Relaxed structures: CaPd4Ga6

In CaPd4Ga6, one Pd atom in 12 (9-fold site) was replaced by Ni, Pt or Au. All runs used one cell of 33 atoms, in which the atoms and the lattice relaxed.

CaPd4Ga6 (P-6m2), relaxed in r2SCAN:
{"group": "P-6m2", "cell": {"a": 7.339, "c": 4.008}, "sites": [["Ca", "1a", 0, 0, 0], ["Ga", "3j", 0.5341, 0.0681, 0], ["Ga", "3k", 0.1973, 0.3946, 0.5], ["Pd", "1c", "1/3", "2/3", 0], ["Pd", "3k", 0.4067, 0.2033, 0.5]]}

CaPd4Ga6 (P-6m2), relaxed in PBEsol:
{"group": "P-6m2", "cell": {"a": 7.316, "c": 3.973}, "sites": [["Ca", "1a", 0, 0, 0], ["Ga", "3j", 0.5338, 0.0676, 0], ["Ga", "3k", 0.1965, 0.393, 0.5], ["Pd", "1c", "1/3", "2/3", 0], ["Pd", "3k", 0.4074, 0.2037, 0.5]]}

CaPd4Ga6 (P-6m2), relaxed in r2SCAN+rVV10:
{"group": "P-6m2", "cell": {"a": 7.309, "c": 3.992}, "sites": [["Ca", "1a", 0, 0, 0], ["Ga", "3j", 0.534, 0.0681, 0], ["Ga", "3k", 0.1973, 0.3945, 0.5], ["Pd", "1c", "1/3", "2/3", 0], ["Pd", "3k", 0.4068, 0.2034, 0.5]]}

CaPd4Ga6 (P-6m2), relaxed in HSE06:
{"group": "P-6m2", "cell": {"a": 7.356, "c": 4.024}, "sites": [["Ca", "1a", 0, 0, 0], ["Ga", "3j", 0.5343, 0.0686, 0], ["Ga", "3k", 0.198, 0.396, 0.5], ["Pd", "1c", "1/3", "2/3", 0], ["Pd", "3k", 0.4067, 0.2033, 0.5]]}

Ni substituting for Pd (9-fold site) in CaPd4Ga6 (P-6m2), 1 in 12, relaxed in r2SCAN:
{"group": "R32", "cell": {"a": 12.657, "c": 11.958}, "sites": [["Ca", "9d", 0, 0.6627, 0], ["Ga", "9d", 0, 0.1926, 0], ["Ga", "9e", 0, 0.8658, 0.5], ["Ga", "18f", 0.0002, 0.8671, 0.8419], ["Ga", "18f", 0.0003, 0.2017, 0.6672], ["Ni", "3a", 0, 0, 0], ["Pd", "6c", 0, 0, 0.3291], ["Pd", "9e", 0, 0.4641, 0.5], ["Pd", "18f", 0.0001, 0.4636, 0.8323]]}

Ni substituting for Pd (9-fold site) in CaPd4Ga6 (P-6m2), 1 in 12, relaxed in PBEsol:
{"group": "R32", "cell": {"a": 12.622, "c": 11.854}, "sites": [["Ca", "9e", 0, 0.6631, 0.5], ["Ga", "9d", 0, 0.8648, 0], ["Ga", "9e", 0, 0.193, 0.5], ["Ga", "18f", 0.0003, 0.8662, 0.3414], ["Ga", "18f", 0.0004, 0.2014, 0.167], ["Ni", "3b", 0, 0, 0.5], ["Pd", "6c", 0, 0, 0.1705], ["Pd", "9d", 0, 0.4638, 0], ["Pd", "18f", 0.0004, 0.4634, 0.3326]]}

Ni substituting for Pd (9-fold site) in CaPd4Ga6 (P-6m2), 1 in 12, relaxed in r2SCAN+rVV10:
{"group": "R32", "cell": {"a": 12.605, "c": 11.915}, "sites": [["Ca", "9e", 0, 0.6629, 0.5], ["Ga", "9d", 0, 0.8657, 0], ["Ga", "9e", 0, 0.1927, 0.5], ["Ga", "18f", 0.0002, 0.8672, 0.3418], ["Ga", "18f", 0.0004, 0.2018, 0.1671], ["Ni", "3b", 0, 0, 0.5], ["Pd", "6c", 0, 0, 0.1707], ["Pd", "9d", 0, 0.464, 0], ["Pd", "18f", 0.0002, 0.4636, 0.3324]]}

Ni substituting for Pd (9-fold site) in CaPd4Ga6 (P-6m2), 1 in 12, relaxed in HSE06:
{"group": "R32", "cell": {"a": 12.692, "c": 11.998}, "sites": [["Ca", "9d", 0, 0.6629, 0], ["Ga", "9d", 0, 0.1933, 0], ["Ga", "9e", 0, 0.8667, 0.5], ["Ga", "18f", 0.0002, 0.8676, 0.8421], ["Ga", "18f", 0.0008, 0.2021, 0.667], ["Ni", "3a", 0, 0, 0], ["Pd", "6c", 0, 0, 0.3285], ["Pd", "9e", 0, 0.4643, 0.5], ["Pd", "18f", 0.0002, 0.4637, 0.8328]]}

Pt substituting for Pd (9-fold site) in CaPd4Ga6 (P-6m2), 1 in 12, relaxed in r2SCAN:
{"group": "R32", "cell": {"a": 12.733, "c": 11.992}, "sites": [["Ca", "9e", 0, 0.6656, 0.5], ["Ga", "9d", 0, 0.8643, 0], ["Ga", "9e", 0, 0.2009, 0.5], ["Ga", "18f", 0.0004, 0.8632, 0.6663], ["Ga", "18f", 0.0007, 0.2007, 0.8325], ["Pd", "6c", 0, 0, 0.1674], ["Pd", "9d", 0, 0.4635, 0], ["Pd", "18f", 0.0007, 0.4636, 0.6674], ["Pt", "3b", 0, 0, 0.5]]}

Pt substituting for Pd (9-fold site) in CaPd4Ga6 (P-6m2), 1 in 12, relaxed in PBEsol:
{"group": "R32", "cell": {"a": 12.688, "c": 11.899}, "sites": [["Ca", "9d", 0, 0.666, 0], ["Ga", "9d", 0, 0.201, 0], ["Ga", "9e", 0, 0.8632, 0.5], ["Ga", "18f", 0.0002, 0.2003, 0.333], ["Ga", "18f", 0.0002, 0.8626, 0.1668], ["Pd", "6c", 0, 0, 0.3331], ["Pd", "9e", 0, 0.4631, 0.5], ["Pd", "18f", 0.0003, 0.4631, 0.1668], ["Pt", "3a", 0, 0, 0]]}

Pt substituting for Pd (9-fold site) in CaPd4Ga6 (P-6m2), 1 in 12, relaxed in r2SCAN+rVV10:
{"group": "R32", "cell": {"a": 12.678, "c": 11.951}, "sites": [["Ca", "9e", 0, 0.6657, 0.5], ["Ga", "9d", 0, 0.8642, 0], ["Ga", "9e", 0, 0.201, 0.5], ["Ga", "18f", 0.0004, 0.8632, 0.6664], ["Ga", "18f", 0.0006, 0.2007, 0.8326], ["Pd", "6c", 0, 0, 0.1673], ["Pd", "9d", 0, 0.4634, 0], ["Pd", "18f", 0.0006, 0.4635, 0.6673], ["Pt", "3b", 0, 0, 0.5]]}

Pt substituting for Pd (9-fold site) in CaPd4Ga6 (P-6m2), 1 in 12, relaxed in HSE06:
{"group": "R32", "cell": {"a": 12.757, "c": 12.05}, "sites": [["Ca", "9d", 0, 0.6655, 0], ["Ga", "9d", 0, 0.2009, 0], ["Ga", "9e", 0, 0.8651, 0.5], ["Ga", "18f", 0.0004, 0.8641, 0.1661], ["Ga", "18f", 0.0005, 0.201, 0.3324], ["Pd", "6c", 0, 0, 0.3326], ["Pd", "9e", 0, 0.4636, 0.5], ["Pd", "18f", 0.0008, 0.4636, 0.1673], ["Pt", "3a", 0, 0, 0]]}

Au substituting for Pd (9-fold site) in CaPd4Ga6 (P-6m2), 1 in 12, relaxed in r2SCAN:
{"group": "R32", "cell": {"a": 12.767, "c": 12.019}, "sites": [["Au", "3a", 0, 0, 0], ["Ca", "9d", 0, 0.669, 0], ["Ga", "9d", 0, 0.2058, 0], ["Ga", "9e", 0, 0.8634, 0.5], ["Ga", "18f", 0, 0.8613, 0.8284], ["Ga", "18f", 0.0003, 0.2, 0.3338], ["Pd", "6c", 0, 0, 0.3339], ["Pd", "9e", 0, 0.4631, 0.5], ["Pd", "18f", 0.0002, 0.4636, 0.1661]]}

Au substituting for Pd (9-fold site) in CaPd4Ga6 (P-6m2), 1 in 12, relaxed in PBEsol:
{"group": "R32", "cell": {"a": 12.721, "c": 11.924}, "sites": [["Au", "3b", 0, 0, 0.5], ["Ca", "9e", 0, 0.6692, 0.5], ["Ga", "9d", 0, 0.8623, 0], ["Ga", "9e", 0, 0.2052, 0.5], ["Ga", "18f", 0, 0.1998, 0.834], ["Ga", "18f", 0.0001, 0.8607, 0.3283], ["Pd", "6c", 0, 0, 0.1656], ["Pd", "9d", 0, 0.4627, 0], ["Pd", "18f", 0, 0.4632, 0.3342]]}

Au substituting for Pd (9-fold site) in CaPd4Ga6 (P-6m2), 1 in 12, relaxed in r2SCAN+rVV10:
{"group": "R32", "cell": {"a": 12.712, "c": 11.974}, "sites": [["Au", "3a", 0, 0, 0], ["Ca", "9d", 0, 0.6689, 0], ["Ga", "9d", 0, 0.2056, 0], ["Ga", "9e", 0, 0.8633, 0.5], ["Ga", "18f", 0, 0.8613, 0.8286], ["Ga", "18f", 0.0003, 0.2, 0.3338], ["Pd", "6c", 0, 0, 0.3339], ["Pd", "9e", 0, 0.463, 0.5], ["Pd", "18f", 0.0001, 0.4636, 0.1661]]}

Au substituting for Pd (9-fold site) in CaPd4Ga6 (P-6m2), 1 in 12, relaxed in HSE06:
{"group": "R32", "cell": {"a": 12.795, "c": 12.076}, "sites": [["Au", "3a", 0, 0, 0], ["Ca", "9d", 0, 0.669, 0], ["Ga", "9d", 0, 0.206, 0], ["Ga", "9e", 0, 0.864, 0.5], ["Ga", "18f", 0.0001, 0.8622, 0.8283], ["Ga", "18f", 0.0003, 0.2003, 0.3339], ["Pd", "6c", 0, 0, 0.3341], ["Pd", "9e", 0, 0.463, 0.5], ["Pd", "18f", 0.0001, 0.4636, 0.166]]}
